Relaxed structures: KTaO3

The amount of Pb in KTaO3 was varied, by putting it in place of one K atom in cells of 40 and 20 atoms. In each cell the atoms and the lattice relaxed.

KTaO3 (Pm-3m), relaxed in PBEsol (Quantum ESPRESSO):
{"group": "Pm-3m", "cell": {"a": 3.976}, "sites": [["K", "1a", 0, 0, 0], ["O", "3c", 0, 0.5, 0.5], ["Ta", "1b", 0.5, 0.5, 0.5]]}

Pb substituting for K in KTaO3 (Pm-3m), 12.5% Pb, spin-polarized, relaxed in r2SCAN (VASP):
{"group": "Pm-3m", "cell": {"a": 8.006}, "sites": [["K", "1b", 0.5, 0.5, 0.5], ["K", "3c", 0, 0.5, 0.5], ["K", "3d", 0, 0, 0.5], ["O", "12i", 0, 0.2475, 0.2475], ["O", "12j", 0.2497, 0.2497, 0.5], ["Pb", "1a", 0, 0, 0], ["Ta", "8g", 0.2511, 0.2511, 0.2511]]}

Pb substituting for K in KTaO3 (Pm-3m), 12.5% Pb, spin-polarized, relaxed in PBEsol (Quantum ESPRESSO):
{"group": "Pm-3m", "cell": {"a": 7.965}, "sites": [["K", "1b", 0.5, 0.5, 0.5], ["K", "3c", 0, 0.5, 0.5], ["K", "3d", 0, 0, 0.5], ["O", "12i", 0, 0.2476, 0.2476], ["O", "12j", 0.2497, 0.2497, 0.5], ["Pb", "1a", 0, 0, 0], ["Ta", "8g", 0.251, 0.251, 0.251]]}

Pb substituting for K in KTaO3 (Pm-3m), 25% Pb, spin-polarized, relaxed in r2SCAN (VASP):
{"group": "R3m", "cell": {"a": 11.347, "c": 6.948}, "sites": [["K", "9b", 0, 0.5, 0.4953], ["O", "9b", 0.0826, 0.1652, 0.1649], ["O", "9b", 0.1652, 0.0826, 0.8257], ["O", "18c", 0.0855, 0.4189, 0.1619], ["Pb", "3a", 0, 0, 0.4952], ["Ta", "3a", 0, 0, 0.9953], ["Ta", "9b", 0.1667, 0.3333, 0.3286]]}

Pb substituting for K in KTaO3 (Pm-3m), 25% Pb, spin-polarized, relaxed in PBEsol (Quantum ESPRESSO):
{"group": "R3m", "cell": {"a": 11.286, "c": 6.911}, "sites": [["K", "9b", "1/6", 0.3333, 0.8381], ["O", "9b", 0.0827, 0.1653, 0.1741], ["O", "9b", 0.1653, 0.0826, 0.8352], ["O", "18c", 0, 0.2479, 0.5047], ["Pb", "3a", 0, 0, 0.5051], ["Ta", "3a", 0, 0, 0.0048], ["Ta", "9b", 0, 0.5, 0.0047]]}
